Trigonal TiCo2AsP from first principles

TiCo2AsP was modelled from TiCo2P2 (P-3m1) by making a 2 + 2 superlattice of P and As (0001) planes (on the ordered crystal's own axes).

Method
The geometry is from r2SCAN (VASP, 450 eV cutoff) under symmetry constraints. Values from PBEsol (VASP) and the machine-learned potential SevenNet-l3i5 follow a separate relaxation.

Computing times, on virtual CPUs of a shared Intel Xeon server
Method | k-points | One run
r2SCAN (VASP) | 10×10×3 | not given
r2SCAN (GPAW) | 10×10×3 | 12 min on 8 CPUs
PBEsol (VASP) | 10×10×3 | not given
mBEEF (VASP) | 10×10×3 | not given
SevenNet-l3i5 | n/a | under 1 s on 1 CPU
One run is the wall time to compute the 10-atom cell from scratch, at fixed geometry with those k-points, plus any analysis of its bands, orbitals and charges, which differs between methods.

The properties listed below are for a state with no moment on Co. The formation energy's elemental references include orthorhombic P. The density of states is a broadened average over interpolated bands, and can be 20% or more from the value at the Fermi level itself. A review of the runs doubts the density of states, as the average over energy may be far from the value at the Fermi level itself, and can even change the other way.

Structure
data_TiCo2AsP
_symmetry_space_group_name_H-M 'P-3m1'
_symmetry_Int_Tables_number 164
_cell_length_a 3.674
_cell_length_b 3.674
_cell_length_c 11.685
_cell_angle_alpha 90
_cell_angle_beta 90
_cell_angle_gamma 120
loop_
_atom_site_label
_atom_site_fract_x
_atom_site_fract_y
_atom_site_fract_z
As1 0.3333 0.6667 0.3696
P1 0.6667 0.3333 0.1251
Ti1 0 0 0
Ti2 0 0 0.5
Co1 0.3333 0.6667 0.1691
Co2 0.6667 0.3333 0.3102

Properties
Formation energy (eV/atom): r2SCAN gives −0.620, PBEsol gives −0.696, SevenNet-l3i5 gives −0.673
Volume per atom (Å³): r2SCAN gives 13.66, PBEsol gives 13.44, SevenNet-l3i5 gives 13.99
Bulk modulus (GPa): SevenNet-l3i5 gives 151
Density of states within 0.4 eV of E_F (states/eV per atom): r2SCAN gives 0.74, PBEsol gives 0.79

It has no band gap in r2SCAN, and the states at the Fermi level are mainly Co d and Ti d.

Stability
At 0 K, SevenNet-l3i5 finds no imaginary vibration in a supercell of 40 atoms.